Relaxed structures: Al6P4AsSb

In Al6P4AsSb, one P atom in 16 (site 4 of 4) was replaced by S, Ge or Te. All runs used one cell of 48 atoms, in which the atoms and the lattice relaxed.

S substituting for P (site 4 of 4) in Al6P4AsSb (Pm), 1 in 16, relaxed in r2SCAN:
48
Lattice="6.8866 7.9412 0.0095 6.8866 -7.9412 0.0095 -6.9 0 -9.7373" pbc="T T T"
Al -3.596 -1.993 -9.673
Al 3.29 -1.978 -9.664
Al -6.75 0.003 -9.655
Al -3.592 1.985 -9.725
Al 3.283 1.985 -9.661
Al 0.137 -3.974 -9.646
Al 0.147 -0.016 -9.65
Al 0.147 3.987 -9.65
S 3.398 -5.956 -7.281
P 3.395 -1.98 -7.289
P 3.404 1.985 -7.288
P 3.395 5.95 -7.289
As 0.026 -3.962 -7.202
As 0.011 0.012 -7.206
As 6.913 -0.009 -7.192
As 0.011 3.959 -7.206
Al 4.544 -3.9 -6.493
Al -2.343 -0.07 -6.503
Al 4.516 0.007 -6.511
Al 4.516 3.963 -6.511
Al 1.144 -5.956 -6.366
Al 1.201 -1.975 -6.371
Al 1.214 1.985 -6.374
Al 1.201 5.946 -6.371
P -2.358 0.013 -4.151
P 4.529 -3.984 -4.142
P 4.542 -0.001 -4.139
P 4.542 3.971 -4.139
P 1.18 -1.975 -4.009
P 8.066 -1.995 -4
P 1.182 1.985 -4.012
P 8.076 1.985 -4.006
Al 5.732 -5.956 -3.46
Al 5.724 -1.988 -3.475
Al 5.719 1.985 -3.467
Al 5.724 5.959 -3.475
Al 2.286 -3.962 -3.218
Al 2.3 0.008 -3.217
Al 9.172 -0.009 -3.208
Al 2.3 3.962 -3.217
Sb 5.714 -5.956 -0.853
Sb 5.718 -1.992 -0.863
Sb 5.718 5.963 -0.863
P 9.207 -3.969 -0.785
P 2.32 -0.001 -0.794
P 9.208 0.001 -0.803
Sb 5.738 1.985 -0.842
P 9.208 3.97 -0.803

S substituting for P (site 4 of 4) in Al6P4AsSb (Pm), 1 in 16, relaxed in PBEsol:
48
Lattice="6.8717 7.9294 0.009 6.8717 -7.9294 0.009 -6.8844 0 -9.7155" pbc="T T T"
Al -3.59 -1.99 -9.651
Al -3.582 1.982 -9.697
Al 0.138 -3.967 -9.624
Al 3.281 -1.975 -9.642
Al -6.734 0.002 -9.633
Al 0.15 -0.019 -9.629
Al 3.273 1.982 -9.639
Al 0.15 3.983 -9.629
S 3.392 -5.947 -7.265
P 3.387 -1.974 -7.275
P 3.398 1.982 -7.273
P 3.387 5.939 -7.275
As 0.027 -3.953 -7.181
As 0.011 0.014 -7.186
As 6.899 -0.012 -7.172
As 0.011 3.951 -7.186
Al 4.527 -3.898 -6.484
Al -2.345 -0.067 -6.493
Al 4.504 0.007 -6.5
Al 4.504 3.957 -6.5
Al 1.216 1.982 -6.354
Al 1.147 -5.947 -6.349
Al 1.2 -1.969 -6.35
Al 1.2 5.933 -6.35
P 4.515 -3.98 -4.134
P -2.356 0.015 -4.143
P 4.53 -0.001 -4.131
P 4.53 3.966 -4.131
P 1.18 -1.97 -3.992
P 8.052 -1.995 -3.983
P 1.182 1.982 -3.995
P 8.062 1.982 -3.991
Al 5.719 -5.947 -3.46
Al 5.709 -1.987 -3.481
Al 5.706 1.982 -3.47
Al 5.709 5.952 -3.481
Al 2.281 -3.955 -3.208
Al 2.298 0.01 -3.204
Al 9.153 -0.009 -3.199
Al 2.298 3.955 -3.204
Sb 5.7 -5.947 -0.855
Sb 5.703 -1.989 -0.87
Sb 5.703 5.954 -0.87
P 9.191 -3.963 -0.783
P 2.319 -0.001 -0.792
P 9.193 0.001 -0.804
Sb 5.728 1.982 -0.847
P 9.193 3.964 -0.804

Ge substituting for P (site 4 of 4) in Al6P4AsSb (Pm), 1 in 16, relaxed in r2SCAN:
48
Lattice="6.937 7.9024 0.0281 6.937 -7.9024 0.0281 -6.9767 0 -9.8114" pbc="T T T"
Al -3.714 1.976 -9.76
Al 0.146 -3.949 -9.669
Al -3.661 -1.97 -9.718
Al 3.276 -1.981 -9.69
Al -6.791 -0.002 -9.697
Al 3.282 1.976 -9.694
Al 0.148 0.01 -9.648
Al 0.148 3.941 -9.648
Ge -3.502 1.976 -7.357
P 3.413 -1.961 -7.318
P 3.404 1.976 -7.319
P 3.413 5.912 -7.318
As -0.039 -3.95 -7.234
As 0.017 -0.02 -7.215
As 6.898 -0.002 -7.206
As 0.017 3.971 -7.215
Al -2.392 -0.022 -6.558
Al 4.545 -3.929 -6.53
Al 4.513 0 -6.547
Al 4.513 3.951 -6.547
Al 1.181 -5.927 -6.419
Al 1.216 -1.997 -6.427
Al 1.2 1.976 -6.418
Al 1.216 5.948 -6.427
P -2.359 -0.023 -4.161
P 4.557 0.003 -4.158
P 4.557 3.949 -4.158
P 4.578 -3.929 -4.132
P 1.174 -1.995 -4.052
P 8.111 -1.957 -4.024
P 1.175 1.976 -4.044
P 8.104 1.976 -3.998
Al 5.759 -5.927 -3.486
Al 5.769 -1.962 -3.462
Al 5.76 1.976 -3.475
Al 5.769 5.913 -3.462
Al 2.29 -0.016 -3.259
Al 2.29 3.967 -3.259
Al 2.312 -3.956 -3.238
Al 9.249 0.005 -3.21
Sb 5.75 -5.927 -0.855
P 2.32 -0.02 -0.854
P 9.257 -3.931 -0.826
Sb 5.749 -1.96 -0.837
P 9.271 0.001 -0.782
Sb 5.732 1.976 -0.846
P 9.271 3.95 -0.782
Sb 5.749 5.912 -0.837

Ge substituting for P (site 4 of 4) in Al6P4AsSb (Pm), 1 in 16, relaxed in PBEsol:
48
Lattice="6.9254 7.8819 0.0289 6.9254 -7.8819 0.0289 -6.9662 0 -9.7977" pbc="T T T"
Al 0.151 -3.941 -9.652
Al -3.657 -1.965 -9.704
Al 3.268 -1.976 -9.675
Al -6.774 0 -9.681
Al -3.715 1.97 -9.749
Al 3.275 1.97 -9.679
Al 0.149 0.014 -9.63
Al 0.149 3.927 -9.63
P 3.407 -1.957 -7.308
Ge -3.498 1.97 -7.35
P 3.396 1.97 -7.309
P 3.407 5.898 -7.308
As -0.043 -3.943 -7.218
As 0.015 -0.022 -7.196
As 6.882 0.002 -7.189
As 0.015 3.963 -7.196
Al 4.535 -3.916 -6.52
Al -2.39 -0.025 -6.549
Al 4.5 0.001 -6.539
Al 4.5 3.94 -6.539
Al 1.183 -5.911 -6.399
Al 1.217 -1.997 -6.414
Al 1.199 1.97 -6.403
Al 1.217 5.938 -6.414
P -2.359 -0.024 -4.156
P 4.545 0.003 -4.154
P 4.545 3.938 -4.154
P 4.567 -3.917 -4.127
P 1.173 -1.992 -4.043
P 8.098 -1.949 -4.014
P 1.173 1.97 -4.032
P 8.09 1.97 -3.983
Al 5.748 -5.911 -3.49
Al 5.759 -1.955 -3.46
Al 5.749 1.97 -3.473
Al 5.759 5.896 -3.46
Al 2.286 -0.018 -3.256
Al 2.286 3.959 -3.256
Al 2.309 -3.947 -3.231
Al 9.234 0.006 -3.202
Sb 5.74 -5.911 -0.86
P 2.321 -0.022 -0.861
P 9.246 -3.919 -0.832
Sb 5.74 -1.955 -0.837
P 9.259 0.001 -0.783
Sb 5.716 1.97 -0.848
P 9.259 3.94 -0.783
Sb 5.74 5.896 -0.837

Te substituting for P (site 4 of 4) in Al6P4AsSb (Pm), 1 in 16, relaxed in r2SCAN:
48
Lattice="6.9231 7.9748 -0.0023 6.9231 -7.9748 -0.0023 -6.9198 0 -9.7858" pbc="T T T"
Al 0.148 -3.997 -9.714
Al -3.596 -2.002 -9.733
Al 3.327 -1.986 -9.735
Al -6.775 0.009 -9.711
Al 0.172 -0.016 -9.696
Al 3.315 1.994 -9.725
Al 0.172 4.003 -9.696
Te 3.443 -5.981 -7.349
As -0.015 -3.96 -7.259
P 3.425 -1.959 -7.345
As 6.908 -0.028 -7.261
P 3.423 1.994 -7.34
P 3.425 5.946 -7.345
As 0.081 -0.015 -7.242
As 0.081 4.002 -7.242
Al 4.528 0.018 -6.554
Al 4.528 3.969 -6.554
Al 4.693 -3.752 -6.468
Al -2.23 -0.235 -6.466
Al 1.236 -2.016 -6.413
Al 1.235 1.994 -6.408
Al 1.236 6.003 -6.413
Al 0.965 -5.981 -6.337
P 4.565 0.002 -4.172
P 4.565 3.985 -4.172
P 4.585 -3.971 -4.129
P -2.338 -0.016 -4.127
P 1.188 -2.009 -4.048
P 8.111 -1.978 -4.05
P 1.196 1.994 -4.041
P 8.104 1.994 -4.008
Al 5.777 -5.981 -3.491
Al 5.77 -1.97 -3.475
Al 5.749 1.994 -3.493
Al 5.77 5.958 -3.475
Al 2.306 -0.017 -3.272
Al 2.306 4.004 -3.272
Al 2.314 -3.982 -3.234
Al 9.237 -0.005 -3.236
Sb 5.737 -5.981 -0.874
P 9.226 -3.95 -0.863
Sb 5.752 -1.989 -0.857
P 2.303 -0.038 -0.86
Sb 5.797 1.994 -0.877
Sb 5.752 5.977 -0.857
P 9.255 0.002 -0.819
P 9.255 3.986 -0.819
Al 3.308 1.994 -0.229

Te substituting for P (site 4 of 4) in Al6P4AsSb (Pm), 1 in 16, relaxed in PBEsol:
48
Lattice="6.9079 7.9588 0 6.9079 -7.9588 0 -6.9079 0 -9.7683" pbc="T T T"
Al 0.146 -3.992 -9.694
Al -3.593 -1.999 -9.714
Al 3.315 -1.981 -9.714
Al -6.762 0.013 -9.694
Al 0.171 -0.018 -9.675
Al 3.3 1.99 -9.704
Al 0.171 3.998 -9.675
Te 3.433 -5.969 -7.336
P 3.412 -1.953 -7.333
P 3.414 1.99 -7.326
P 3.412 5.933 -7.333
As -0.021 -3.948 -7.242
As 0.082 -0.013 -7.223
As 6.887 -0.031 -7.243
As 0.082 3.992 -7.223
Al 4.678 -3.744 -6.456
Al -2.23 -0.236 -6.456
Al 4.511 0.017 -6.541
Al 4.511 3.962 -6.541
Al 1.233 -2.013 -6.393
Al 1.236 1.99 -6.385
Al 1.233 5.992 -6.393
Al 0.962 -5.969 -6.32
P 4.552 0.002 -4.163
P 4.552 3.978 -4.163
P 4.569 -3.965 -4.118
P -2.338 -0.015 -4.118
P 1.184 -2.004 -4.032
P 8.092 -1.975 -4.032
P 1.196 1.99 -4.023
P 8.089 1.99 -3.99
Al 5.763 -5.969 -3.492
Al 5.754 -1.967 -3.473
Al 5.735 1.99 -3.489
Al 5.754 5.947 -3.473
Al 2.301 -0.017 -3.262
Al 2.301 3.996 -3.262
Al 2.307 -3.974 -3.225
Al 9.215 -0.006 -3.225
Sb 5.719 -5.969 -0.877
P 9.208 -3.938 -0.859
Sb 5.739 -1.987 -0.858
P 2.3 -0.041 -0.859
Sb 5.789 1.99 -0.877
Sb 5.739 5.966 -0.858
P 9.239 0.002 -0.818
P 9.239 3.977 -0.818
Al 3.301 1.99 -0.231
